Relaxed structures: Mo2SSe3

Biaxial strain was applied to Mo2SSe3 in the (001) plane. Positive strain is tensile. Indices refer to the conventional cell of the ordered crystal (Pmn21). On the hexagonal axes of the simpler crystal in which S and Se aren't told apart, (001) is of the type {0001}. The atoms and the rest of the lattice relaxed, so that the only stress is the imposed one.

Mo2SSe3 (Pmn21), relaxed in r2SCAN+D3(BJ) (VASP):
{"group": "Pmn2_1", "cell": {"a": 3.268, "b": 5.657, "c": 12.861}, "sites": [["Mo", "2a", 0, 0.0813, 0.2524], ["Mo", "2a", 0, 0.4117, 0.7522], ["S", "2a", 0, 0.082, 0.8696], ["Se", "2a", 0, 0.0808, 0.6205], ["Se", "2a", 0, 0.4171, 0.1234], ["Se", "2a", 0, 0.4182, 0.3819]]}

Mo2SSe3 (Pmn21), relaxed in rev-vdW-DF2 (Quantum ESPRESSO):
{"group": "Pmn2_1", "cell": {"a": 3.268, "b": 5.656, "c": 12.926}, "sites": [["Mo", "2a", 0, 0.0818, 0.2525], ["Mo", "2a", 0, 0.4114, 0.7522], ["S", "2a", 0, 0.0816, 0.8701], ["Se", "2a", 0, 0.0803, 0.6199], ["Se", "2a", 0, 0.4175, 0.1227], ["Se", "2a", 0, 0.4186, 0.3826]]}

Mo2SSe3 (Pmn21), -0.8% biaxial strain in the (001) plane, relaxed in r2SCAN+D3(BJ) (VASP):
{"group": "Pmn2_1", "cell": {"a": 3.242, "b": 5.611, "c": 12.911}, "sites": [["Mo", "2a", 0, 0.0814, 0.2524], ["Mo", "2a", 0, 0.4121, 0.7522], ["S", "2a", 0, 0.0821, 0.8698], ["Se", "2a", 0, 0.0809, 0.6204], ["Se", "2a", 0, 0.417, 0.1231], ["Se", "2a", 0, 0.4181, 0.3822]]}

Mo2SSe3 (Pmn21), -0.8% biaxial strain in the (001) plane, relaxed in rev-vdW-DF2 (Quantum ESPRESSO):
{"group": "Pmn2_1", "cell": {"a": 3.242, "b": 5.611, "c": 12.979}, "sites": [["Mo", "2a", 0, 0.0818, 0.2525], ["Mo", "2a", 0, 0.4118, 0.7522], ["S", "2a", 0, 0.0818, 0.8703], ["Se", "2a", 0, 0.0805, 0.6198], ["Se", "2a", 0, 0.4174, 0.1225], ["Se", "2a", 0, 0.4185, 0.3828]]}

Mo2SSe3 (Pmn21), -1.6% biaxial strain in the (001) plane, relaxed in r2SCAN+D3(BJ) (VASP):
{"group": "Pmn2_1", "cell": {"a": 3.216, "b": 5.566, "c": 12.958}, "sites": [["Mo", "2a", 0, 0.0815, 0.2524], ["Mo", "2a", 0, 0.4124, 0.7522], ["S", "2a", 0, 0.0822, 0.87], ["Se", "2a", 0, 0.0811, 0.6202], ["Se", "2a", 0, 0.4169, 0.1228], ["Se", "2a", 0, 0.4179, 0.3825]]}

Mo2SSe3 (Pmn21), -1.6% biaxial strain in the (001) plane, relaxed in rev-vdW-DF2 (Quantum ESPRESSO):
{"group": "Pmn2_1", "cell": {"a": 3.216, "b": 5.565, "c": 13.03}, "sites": [["Mo", "2a", 0, 0.0815, 0.2525], ["Mo", "2a", 0, 0.4126, 0.7522], ["S", "2a", 0, 0.0823, 0.8705], ["Se", "2a", 0, 0.0811, 0.6196], ["Se", "2a", 0, 0.4168, 0.1222], ["Se", "2a", 0, 0.4179, 0.383]]}

Mo2SSe3 (Pmn21), -2.4% biaxial strain in the (001) plane, relaxed in r2SCAN+D3(BJ) (VASP):
{"group": "Pmn2_1", "cell": {"a": 3.19, "b": 5.521, "c": 13.006}, "sites": [["Mo", "2a", 0, 0.0817, 0.2524], ["Mo", "2a", 0, 0.4127, 0.7522], ["S", "2a", 0, 0.0822, 0.8702], ["Se", "2a", 0, 0.0811, 0.62], ["Se", "2a", 0, 0.4169, 0.1225], ["Se", "2a", 0, 0.4179, 0.3827]]}

Mo2SSe3 (Pmn21), -2.4% biaxial strain in the (001) plane, relaxed in rev-vdW-DF2 (Quantum ESPRESSO):
{"group": "Pmn2_1", "cell": {"a": 3.19, "b": 5.52, "c": 13.078}, "sites": [["Mo", "2a", 0, 0.0816, 0.2525], ["Mo", "2a", 0, 0.4129, 0.7522], ["S", "2a", 0, 0.0825, 0.8707], ["Se", "2a", 0, 0.0813, 0.6194], ["Se", "2a", 0, 0.4167, 0.1218], ["Se", "2a", 0, 0.4177, 0.3833]]}

Mo2SSe3 (Pmn21), -2.4% biaxial strain in the (001) plane, other dimensions held, relaxed in r2SCAN+D3(BJ) (VASP):
{"group": "Pmn2_1", "cell": {"a": 3.19, "b": 5.521, "c": 12.864}, "sites": [["Mo", "2a", 0, 0.0816, 0.2525], ["Mo", "2a", 0, 0.4127, 0.7522], ["S", "2a", 0, 0.0824, 0.8715], ["Se", "2a", 0, 0.081, 0.6187], ["Se", "2a", 0, 0.4167, 0.1212], ["Se", "2a", 0, 0.4179, 0.384]]}

Mo2SSe3 (Pmn21), -2.4% biaxial strain in the (001) plane, other dimensions held, relaxed in rev-vdW-DF2 (Quantum ESPRESSO):
{"group": "Pmn2_1", "cell": {"a": 3.19, "b": 5.52, "c": 12.925}, "sites": [["Mo", "2a", 0, 0.0815, 0.2525], ["Mo", "2a", 0, 0.4129, 0.7522], ["S", "2a", 0, 0.0826, 0.8721], ["Se", "2a", 0, 0.0812, 0.618], ["Se", "2a", 0, 0.4165, 0.1204], ["Se", "2a", 0, 0.4178, 0.3847]]}
